Relaxed structures: TiMoCN

A uniaxial stress strained TiMoCN along [0001]. Positive strain is tensile. The atoms and the rest of the lattice relaxed, so that the only stress is the imposed one.

TiMoCN (P3m1), relaxed in PBE (VASP):
{"group": "P3m1", "cell": {"a": 2.949, "c": 5.486}, "sites": [["C", "1a", 0, 0, 0.2494], ["Mo", "1b", "1/3", "2/3", 0.4946], ["N", "1c", "2/3", "1/3", 0.7602], ["Ti", "1b", "1/3", "2/3", 0.9959]]}

TiMoCN (P3m1), -1% uniaxial strain along [0001], relaxed in PBE (VASP):
{"group": "P3m1", "cell": {"a": 2.961, "c": 5.431}, "sites": [["C", "1a", 0, 0, 0.2493], ["Mo", "1b", "1/3", "2/3", 0.4945], ["N", "1c", "2/3", "1/3", 0.7603], ["Ti", "1b", "1/3", "2/3", 0.9959]]}

TiMoCN (P3m1), -0.5% uniaxial strain along [0001], relaxed in PBE (VASP):
{"group": "P3m1", "cell": {"a": 2.955, "c": 5.459}, "sites": [["C", "1a", 0, 0, 0.2493], ["Mo", "1b", "1/3", "2/3", 0.4946], ["N", "1c", "2/3", "1/3", 0.7602], ["Ti", "1b", "1/3", "2/3", 0.9959]]}

TiMoCN (P3m1), +0.5% uniaxial strain along [0001], relaxed in PBE (VASP):
{"group": "P3m1", "cell": {"a": 2.944, "c": 5.514}, "sites": [["C", "1a", 0, 0, 0.2494], ["Mo", "1b", "1/3", "2/3", 0.4946], ["N", "1c", "2/3", "1/3", 0.7601], ["Ti", "1b", "1/3", "2/3", 0.9959]]}

TiMoCN (P3m1), +1% uniaxial strain along [0001], relaxed in PBE (VASP):
{"group": "P3m1", "cell": {"a": 2.938, "c": 5.541}, "sites": [["C", "1a", 0, 0, 0.2495], ["Mo", "1b", "1/3", "2/3", 0.4946], ["N", "1c", "2/3", "1/3", 0.7601], ["Ti", "1b", "1/3", "2/3", 0.9958]]}

TiMoCN (P3m1), +1% uniaxial strain along [0001], other dimensions held, relaxed in PBE (VASP):
{"group": "P3m1", "cell": {"a": 2.949, "c": 5.541}, "sites": [["C", "1a", 0, 0, 0.2497], ["Mo", "1b", "1/3", "2/3", 0.4944], ["N", "1c", "2/3", "1/3", 0.7602], ["Ti", "1b", "1/3", "2/3", 0.9957]]}
